Computed properties of Mn2GaAl2Ge (P4mm)

The starting structure is that of MnAlGe (P4/nmm), with 1/2 of the Ge replaced by Ga in one ordered arrangement.

We optimised the atoms and lattice with plane-wave PBE in GPAW, keeping the symmetry. For comparison we relaxed it with the machine-learned potential MACE-MPA-0.

Computing times, on virtual CPUs of a shared server
Method | k-points | One run
PBE (GPAW) | 9×9×6 | 2.1 min on 2 CPUs
MACE-MPA-0 | n/a | under 1 s on 1 CPU
One run is the wall time to compute the 6-atom cell from scratch, at fixed geometry with those k-points, plus any analysis of its bands, orbitals and charges, which differs between methods.

The density of states is a broadened average over interpolated bands, and can be 20% or more from the value at the Fermi level itself. The formation energy's elemental references include antiferromagnetic fcc Mn. Bulk Mn2GaAl2Ge was computed with parallel spins. At its relaxed geometry under PBE, the lower of two antiparallel starts ends within 15 meV per magnetic atom, so the true order is left open.

Tetragonal, P4mm (No. 99), with a = 3.873 Å, c = 6.031 Å
Al 1a (0, 0, 0.293), 1b (1/2, 1/2, 0.707)
Mn 2c (0, 1/2, 0.999)
Ga 1b (1/2, 1/2, 0.281)
Ge 1a (0, 0, 0.722)

Property | Method and value
Formation energy (eV/atom) | PBE gives −0.192, MACE-MPA-0 gives −0.198
Spin moment per atom (μB) | PBE gives 0.64
Volume per atom (Å³) | PBE gives 15.07, MACE-MPA-0 gives 14.94
Bulk modulus (GPa) | MACE-MPA-0 gives 95
Density of states at E_F (states/eV per atom) | PBE gives 0.30

It has no band gap in PBE, and the states at the Fermi level are mainly Mn d.

At 0 K, MACE-MPA-0 finds no imaginary vibration in a supercell of 48 atoms.